Hexagonal W5Ge3 from first principles

This crystal was built from Ta5Ge3 (P63/mcm) by replacing Ta by W.

The geometry is from PBEsol (GPAW, 550 eV cutoff) under symmetry constraints. Values from the machine-learned potential PET-OMat-S, r2SCAN (our DFT code) and PBE (our DFT code) follow a separate relaxation.

Computing times, on virtual CPUs of a shared Intel Xeon (Granite Rapids) server
Method | k-points | One run
PBEsol (GPAW) | 5×5×6 | not given
PBE (our DFT code) | 5×5×6 | 41 s on 1 CPU
r2SCAN (our DFT code) | 5×5×6 | 85 s on 1 CPU
PET-OMat-S | n/a | under 1 s on 1 CPU
One run is the wall time to compute the 16-atom cell from scratch, at fixed geometry with those k-points, plus any analysis of its bands, orbitals and charges, which differs between methods.

The density of states is a broadened average over interpolated bands, and can be 20% or more from the value at the Fermi level itself.

The crystal is hexagonal (P63/mcm). Its primitive cell in POSCAR format:
W5Ge3
1.0
7.3712 0 0
-3.6856 6.3836 0
0 0 5.1464
Ge W
6 10
Direct
0 0.6025 0.25
0.3975 0 0.75
0.6025 0.6025 0.75
0.3975 0.3975 0.25
0.6025 0 0.25
0 0.3975 0.75
0.7746 0.7746 0.25
0.2254 0.2254 0.75
0.7746 0 0.75
0 0.2254 0.25
0.2254 0 0.25
0 0.7746 0.75
0.6667 0.3333 0
0.3333 0.6667 0.5
0.3333 0.6667 0
0.6667 0.3333 0.5

Property | PBEsol | PET-OMat-S | r2SCAN | PBE
Formation energy (eV/atom) | 0.236 | 0.328 | 0.342 | 0.306
Volume per atom (Å³) | 15.14 | 15.65 | 15.24 | 15.58
Bulk modulus (GPa) | n/a | 216 | n/a | n/a
Density of states within 0.4 eV of E_F (states/eV per atom) | 0.69 | n/a | 0.66 | 0.72
Shear modulus (GPa) | n/a | 59 | n/a | n/a
Debye temperature from elasticity (K) | n/a | 266 | n/a | n/a

It has no band gap in PBEsol, and the states at the Fermi level are mainly W d.

At 0 K, PBEsol in our DFT code finds no imaginary vibration at the zone centre. In PBEsol it is unstable against its elements.